Relaxed structures: TaB

In TaB, every B atom was replaced by C, Al or Ga. Each began in the structure of TaB, and the atoms and the lattice relaxed within its symmetry.

TaB (Cmcm), relaxed in MS0 (VASP):
{"group": "Cmcm", "cell": {"a": 3.276, "b": 8.636, "c": 3.133}, "sites": [["B", "4c", 0, 0.4409, 0.75], ["Ta", "4c", 0, 0.1459, 0.75]]}

TaC (Cmcm), unstable to distortion according to a learned potential, relaxed in PBEsol (our DFT code):
{"group": "Cmcm", "cell": {"a": 3.097, "b": 10.079, "c": 3.064}, "sites": [["C", "4c", 0, 0.3609, 0.75], ["Ta", "4c", 0, 0.1444, 0.75]]}

TaC (Cmcm), unstable to distortion according to a learned potential, relaxed in LDA (GPAW):
{"group": "Cmcm", "cell": {"a": 3.078, "b": 9.986, "c": 3.048}, "sites": [["C", "4c", 0, 0.3608, 0.75], ["Ta", "4c", 0, 0.1443, 0.75]]}

TaC (Cmcm), unstable to distortion according to a learned potential, relaxed in MS0 (VASP):
{"group": "Cmcm", "cell": {"a": 3.102, "b": 10.237, "c": 3.059}, "sites": [["C", "4c", 0, 0.3598, 0.75], ["Ta", "4c", 0, 0.1457, 0.75]]}

TaAl (Cmcm), unstable to distortion according to a learned potential, relaxed in PBEsol (our DFT code):
{"group": "Cmcm", "cell": {"a": 2.894, "b": 10.444, "c": 4.33}, "sites": [["Al", "4c", 0, 0.4309, 0.25], ["Ta", "4c", 0, 0.1718, 0.25]]}

TaAl (Cmcm), unstable to distortion according to a learned potential, relaxed in LDA (GPAW):
{"group": "Cmcm", "cell": {"a": 2.877, "b": 10.369, "c": 4.291}, "sites": [["Al", "4c", 0, 0.4308, 0.25], ["Ta", "4c", 0, 0.1716, 0.25]]}

TaAl (Cmcm), unstable to distortion according to a learned potential, relaxed in MS0 (VASP):
{"group": "Cmcm", "cell": {"a": 2.864, "b": 10.478, "c": 4.37}, "sites": [["Al", "4c", 0, 0.4311, 0.25], ["Ta", "4c", 0, 0.1732, 0.25]]}

TaGa (Cmcm), relaxed in PBEsol (our DFT code):
{"group": "Cmcm", "cell": {"a": 3.468, "b": 9.868, "c": 3.731}, "sites": [["Ga", "4c", 0, 0.4224, 0.25], ["Ta", "4c", 0, 0.1584, 0.25]]}

TaGa (Cmcm), relaxed in LDA (GPAW):
{"group": "Cmcm", "cell": {"a": 3.438, "b": 9.849, "c": 3.715}, "sites": [["Ga", "4c", 0, 0.4219, 0.25], ["Ta", "4c", 0, 0.1592, 0.25]]}

TaGa (Cmcm), relaxed in MS0 (VASP):
{"group": "Cmcm", "cell": {"a": 3.466, "b": 9.864, "c": 3.72}, "sites": [["Ga", "4c", 0, 0.4228, 0.25], ["Ta", "4c", 0, 0.1593, 0.25]]}

TaC (Cmcm), held on the lattice of TaB, relaxed in PBEsol (our DFT code):
{"group": "Cmcm", "cell": {"a": 3.265, "b": 8.649, "c": 3.145}, "sites": [["C", "4c", 0, 0.378, 0.75], ["Ta", "4c", 0, 0.1368, 0.75]]}

TaC (Cmcm), held on the lattice of TaB, relaxed in LDA (GPAW):
{"group": "Cmcm", "cell": {"a": 3.244, "b": 8.593, "c": 3.122}, "sites": [["C", "4c", 0, 0.3778, 0.75], ["Ta", "4c", 0, 0.1366, 0.75]]}

TaC (Cmcm), held on the lattice of TaB, relaxed in MS0 (VASP):
{"group": "Cmcm", "cell": {"a": 3.276, "b": 8.636, "c": 3.133}, "sites": [["C", "4c", 0, 0.3775, 0.75], ["Ta", "4c", 0, 0.1367, 0.75]]}
